Computed properties of YIr2Ga2C (I4/mmm)

YIr2Ga2C was modelled from YRh2B2C (I4/mmm) by replacing B by Ga, then replacing Rh by Ir.

We optimised the atoms and lattice with plane-wave r2SCAN in our DFT code, keeping the symmetry. For comparison we relaxed it with the hybrid HSE06 (our DFT code), PBEsol (our DFT code) and the machine-learned potential PET-OMat-S.

Computing times, on virtual CPUs of a shared AMD EPYC server
Method | k-points | One run
r2SCAN (our DFT code) | 9×9×9 | 46 s on 1 CPU
r2SCAN (GPAW) | 9×9×9 | not given
PBEsol (our DFT code) | 9×9×9 | 28 s on 1 CPU
revTPSS (VASP) | 9×9×9 | not given
HSE06 (our DFT code) | 7×7×7 | 52 s on 4 CPUs
PET-OMat-S | n/a | under 1 s on 1 CPU
One run is the wall time to compute the 6-atom cell from scratch, at fixed geometry with those k-points, plus any analysis of its bands, orbitals and charges, which differs between methods.

The formation energy's elemental references include diamond-cubic C. HSE06 tends to make a metal's bands too wide and its moments too large, so a GGA is often nearer to measurement. The density of states is a broadened average over interpolated bands, and can be 20% or more from the value at the Fermi level itself.

Tetragonal, I4/mmm (No. 139), with a = 3.819 Å, c = 13.926 Å
Ga 4e (0, 0, 0.3631)
C 2b (0, 0, 1/2)
Y 2a (0, 0, 0)
Ir 4d (0, 1/2, 1/4)

Property | r2SCAN | HSE06 | PBEsol | PET-OMat-S
Formation energy (eV/atom) | −0.231 | −0.194 | −0.103 | −0.132
Volume per atom (Å³) | 16.93 | 16.91 | 16.69 | 17.32
Bulk modulus (GPa) | n/a | 163 | 166 | 147
Density of states at E_F (states/eV per atom) | 0.52 | 0.38 | 0.55 | n/a
Highest phonon at Γ (cm⁻¹) | 868 | 872 | 869 | 828

It has no band gap in r2SCAN, and the states at the Fermi level are mainly Ir d. It has none in HSE06 either.

At 0 K, r2SCAN finds it unstable, with imaginary vibration at the zone centre (down to 103i cm⁻¹).